Crystal record: Mg2LaWO6 (R3)

Mg2LaWO6 was built from Mg2ScWO6 (P1) by rearranging the Mg and W atoms into a pattern of space group R3, then replacing Sc by La.

Method
The geometry is from r2SCAN (VASP, 520 eV cutoff) under symmetry constraints. Single-point runs followed with RPA@r2SCAN (VASP). Values from PBEsol (VASP) follow a separate relaxation.

Computing times, on virtual CPUs of a shared Intel Xeon server
Method | k-points | One run
r2SCAN (VASP) | 7×7×7 | 8.6 min on 1 CPU
PBEsol (VASP) | 7×7×7 | 3.5 min on 1 CPU
mBEEF (VASP) | 7×7×7 | 3.8 min on 2 CPUs
RPA@r2SCAN (VASP) | n/a | 2.2 h on 16 CPUs
One run is the wall time to compute the 10-atom cell from scratch, at fixed geometry with those k-points, plus any analysis of its bands, orbitals and charges, which differs between methods. The RPA's time for a cell covers about twenty starts of its program, on the primitive cell and several k-meshes, which count as one run.

The RPA's numerical error is about 5 meV per atom in a crystal with a clear gap and 15 in one without, or at times three times that, so it doesn't resolve smaller differences. The density of states is a broadened average over interpolated bands, and can be 20% or more from the value at the Fermi level itself.

Structure
The crystal is trigonal (R3). Its primitive cell in extended XYZ format, in Å:
10
Lattice="-2.6794 -1.5819 -4.6406 0.0145 3.1073 -4.6434 2.7285 -1.5703 -4.6159" pbc="T T T"
O -0.708 1.473 -5.617
O -1.562 0.427 -7.788
O -0.958 -1.399 -5.609
O 1.197 1.082 -7.778
O 1.655 -0.18 -5.601
O 0.384 -1.635 -7.773
Mg 2.713 1.52 -9.204
Mg 0.021 -0.052 -10.927
W 0.001 -0.039 -6.702
La -0.013 -0.028 -3.56

Properties
Method | Formation energy (eV/atom) | Volume per atom (Å³) | Density of states at E_F (states/eV per atom)
r2SCAN | −2.890 | 11.74 | 0.51
PBEsol | −2.719 | 11.66 | 0.62
RPA@r2SCAN | −2.807 | n/a | n/a

It has no band gap in r2SCAN, and the states at the Fermi level are mainly W d. The hybrid HSE06 in the program VASP has no result, as it failed a test of convergence.

Stability
At 0 K, the machine-learned potential SevenNet-0 finds it unstable, with imaginary vibration at the zone centre (down to 296i cm⁻¹).